Relaxed structures: ZrNb5CN5

The amount of O in ZrNb5CN5 was varied, by putting it in place of one N atom (site 5 of 5) in cells of 48 and 12 atoms. In each cell the atoms and the lattice relaxed.

ZrNb5CN5 (P3m1), relaxed in PBEsol (Quantum ESPRESSO):
{"group": "P3m1", "cell": {"a": 3.004, "c": 16.47}, "sites": [["C", "1a", 0, 0, 0.8384], ["N", "1a", 0, 0, 0.0039], ["N", "1a", 0, 0, 0.1673], ["N", "1a", 0, 0, 0.3327], ["N", "1a", 0, 0, 0.4979], ["N", "1a", 0, 0, 0.6603], ["Nb", "1b", "1/3", "2/3", 0.084], ["Nb", "1b", "1/3", "2/3", 0.4154], ["Nb", "1c", "2/3", "1/3", 0.25], ["Nb", "1c", "2/3", "1/3", 0.582], ["Nb", "1c", "2/3", "1/3", 0.9159], ["Zr", "1b", "1/3", "2/3", 0.7522]]}

ZrNb5CN5 (P3m1), relaxed in PBE (VASP):
{"group": "P3m1", "cell": {"a": 3.047, "c": 16.735}, "sites": [["C", "1a", 0, 0, 0.8374], ["N", "1a", 0, 0, 0.0031], ["N", "1a", 0, 0, 0.167], ["N", "1a", 0, 0, 0.3329], ["N", "1a", 0, 0, 0.4986], ["N", "1a", 0, 0, 0.6617], ["Nb", "1b", "1/3", "2/3", 0.0834], ["Nb", "1b", "1/3", "2/3", 0.4158], ["Nb", "1c", "2/3", "1/3", 0.2499], ["Nb", "1c", "2/3", "1/3", 0.5829], ["Nb", "1c", "2/3", "1/3", 0.9147], ["Zr", "1b", "1/3", "2/3", 0.7526]]}

ZrNb5CN5 (P3m1), relaxed in MS2 (VASP):
{"group": "P3m1", "cell": {"a": 3.034, "c": 16.699}, "sites": [["C", "1a", 0, 0, 0.8369], ["N", "1a", 0, 0, 0.0027], ["N", "1a", 0, 0, 0.1669], ["N", "1a", 0, 0, 0.3329], ["N", "1a", 0, 0, 0.4989], ["N", "1a", 0, 0, 0.6622], ["Nb", "1b", "1/3", "2/3", 0.0833], ["Nb", "1b", "1/3", "2/3", 0.416], ["Nb", "1c", "2/3", "1/3", 0.2498], ["Nb", "1c", "2/3", "1/3", 0.5831], ["Nb", "1c", "2/3", "1/3", 0.9148], ["Zr", "1b", "1/3", "2/3", 0.7526]]}

O substituting for N (site 5 of 5) in ZrNb5CN5 (P3m1), 5% O, relaxed in PBEsol (Quantum ESPRESSO):
{"group": "P3m1", "cell": {"a": 6.001, "c": 16.521}, "sites": [["C", "1a", 0, 0, 0.8382], ["C", "3d", 0, 0.5, 0.839], ["N", "1a", 0, 0, 0.004], ["N", "1a", 0, 0, 0.1673], ["N", "1a", 0, 0, 0.3324], ["N", "1a", 0, 0, 0.4983], ["N", "3d", 0, 0.5, 0.1673], ["N", "3d", 0.0003, 0.5001, 0.3323], ["N", "3d", 0.5, 0.0001, 0.0041], ["N", "3d", 0.5004, 0.0008, 0.4976], ["N", "3d", 0.5005, 0.0009, 0.6601], ["Nb", "1b", "1/3", "2/3", 0.2497], ["Nb", "1b", "1/3", "2/3", 0.5818], ["Nb", "1b", "1/3", "2/3", 0.9168], ["Nb", "1c", "2/3", "1/3", 0.0842], ["Nb", "1c", "2/3", "1/3", 0.4145], ["Nb", "3d", 0.1665, 0.333, 0.4149], ["Nb", "3d", 0.1667, 0.3334, 0.0842], ["Nb", "3d", 0.333, 0.1665, 0.9163], ["Nb", "3d", 0.3333, 0.1666, 0.2497], ["Nb", "3d", 0.3377, 0.1688, 0.5803], ["O", "1a", 0, 0, 0.6607], ["Zr", "1c", "2/3", "1/3", 0.7523], ["Zr", "3d", 0.1683, 0.3366, 0.7542]]}

O substituting for N (site 5 of 5) in ZrNb5CN5 (P3m1), 20% O, relaxed in PBEsol (Quantum ESPRESSO):
12
Lattice="1.4971 2.593 0 1.4971 -2.593 0 0 0 -16.6678" pbc="T T T"
Nb 1.497 0.864 -15.312
C 0 0 -14.01
Zr 1.497 -0.864 -12.638
O 0 0 -10.985
Nb 1.497 0.864 -9.615
N 0 0 -8.28
Nb 1.497 -0.864 -6.886
N 0 0 -5.527
Nb 1.497 0.864 -4.15
N 0 0 -2.785
Nb 1.497 -0.864 -1.406
N 0 0 -0.079

O substituting for N (site 5 of 5) in ZrNb5CN5 (P3m1), 20% O, relaxed in PBE (VASP):
12
Lattice="1.5184 2.63 0 1.5184 -2.63 0 0 0 -16.9637" pbc="T T T"
Nb 1.518 0.877 -15.571
C 0 0 -14.25
Zr 1.518 -0.877 -12.881
O 0 0 -11.202
Nb 1.518 0.877 -9.789
N 0 0 -8.432
Nb 1.518 -0.877 -7.009
N 0 0 -5.624
Nb 1.518 0.877 -4.219
N 0 0 -2.83
Nb 1.518 -0.877 -1.423
N 0 0 -0.071

O substituting for N (site 5 of 5) in ZrNb5CN5 (P3m1), 20% O, relaxed in MS2 (VASP):
12
Lattice="1.5115 2.618 0 1.5115 -2.618 0 0 0 -16.9131" pbc="T T T"
Nb 1.512 0.873 -15.518
C 0 0 -14.193
Zr 1.512 -0.873 -12.832
O 0 0 -11.18
Nb 1.512 0.873 -9.774
N 0 0 -8.417
Nb 1.512 -0.873 -6.996
N 0 0 -5.613
Nb 1.512 0.873 -4.207
N 0 0 -2.819
Nb 1.512 -0.873 -1.413
N 0 0 -0.06
